Relaxed structures: NbSiC2

In NbSiC2, one Nb atom in 8 was replaced by Sc or Ta. All runs used one cell of 32 atoms, in which the atoms and the lattice relaxed.

NbSiC2 (P63mc), relaxed in PBEsol (GPAW):
{"group": "P6_3mc", "cell": {"a": 3.185, "c": 11.046}, "sites": [["C", "2a", 0, 0, 0.0138], ["C", "2b", "1/3", "2/3", 0.2391], ["Nb", "2b", "1/3", "2/3", 0.4338], ["Si", "2a", 0, 0, 0.1893]]}

Sc substituting for Nb in NbSiC2 (P63mc), 1 in 8, relaxed in PBEsol (GPAW):
{"group": "P3m1", "cell": {"a": 6.394, "c": 11.032}, "sites": [["C", "1a", 0, 0, 0.7347], ["C", "1b", "1/3", "2/3", 0.2412], ["C", "1c", "2/3", "1/3", 0.012], ["C", "1c", "2/3", "1/3", 0.5158], ["C", "3d", 0.0012, 0.5006, 0.7396], ["C", "3d", 0.1658, 0.3316, 0.5126], ["C", "3d", 0.1743, 0.3487, 0.0152], ["C", "3d", 0.3333, 0.1666, 0.2385], ["Nb", "1b", "1/3", "2/3", 0.4349], ["Nb", "3d", 0.0034, 0.5017, 0.9348], ["Nb", "3d", 0.3357, 0.1679, 0.4335], ["Sc", "1a", 0, 0, 0.9347], ["Si", "1c", "2/3", "1/3", 0.1891], ["Si", "1c", "2/3", "1/3", 0.6905], ["Si", "3d", 0.1654, 0.3308, 0.6887], ["Si", "3d", 0.1674, 0.3347, 0.1887]]}

Ta substituting for Nb in NbSiC2 (P63mc), 1 in 8, relaxed in PBEsol (GPAW):
{"group": "P3m1", "cell": {"a": 6.372, "c": 11.045}, "sites": [["C", "1a", 0, 0, 0.7398], ["C", "1b", "1/3", "2/3", 0.2388], ["C", "1c", "2/3", "1/3", 0.0142], ["C", "1c", "2/3", "1/3", 0.5138], ["C", "3d", 0.0001, 0.5, 0.739], ["C", "3d", 0.1668, 0.3335, 0.5138], ["C", "3d", 0.167, 0.334, 0.0135], ["C", "3d", 0.3331, 0.1666, 0.2391], ["Nb", "1b", "1/3", "2/3", 0.4337], ["Nb", "3d", 0.3333, 0.1667, 0.434], ["Nb", "3d", 0.5006, 0.0013, 0.9339], ["Si", "1c", "2/3", "1/3", 0.1898], ["Si", "1c", "2/3", "1/3", 0.6894], ["Si", "3d", 0.1667, 0.3334, 0.1892], ["Si", "3d", 0.1668, 0.3336, 0.6891], ["Ta", "1a", 0, 0, 0.9341]]}

Ta substituting for Nb in NbSiC2 (P63mc), 1 in 8, relaxed in r2SCAN (VASP):
{"group": "P3m1", "cell": {"a": 6.403, "c": 11.085}, "sites": [["C", "1a", 0, 0, 0.7395], ["C", "1b", "1/3", "2/3", 0.238], ["C", "1c", "2/3", "1/3", 0.0147], ["C", "1c", "2/3", "1/3", 0.5145], ["C", "3d", 0.0001, 0.5, 0.7384], ["C", "3d", 0.1665, 0.333, 0.0141], ["C", "3d", 0.1667, 0.3334, 0.5146], ["C", "3d", 0.3332, 0.1666, 0.2383], ["Nb", "1b", "1/3", "2/3", 0.4344], ["Nb", "3d", 0.3334, 0.1667, 0.4347], ["Nb", "3d", 0.5006, 0.0011, 0.9345], ["Si", "1c", "2/3", "1/3", 0.189], ["Si", "1c", "2/3", "1/3", 0.6887], ["Si", "3d", 0.1667, 0.3333, 0.1884], ["Si", "3d", 0.1668, 0.3335, 0.6885], ["Ta", "1a", 0, 0, 0.9349]]}
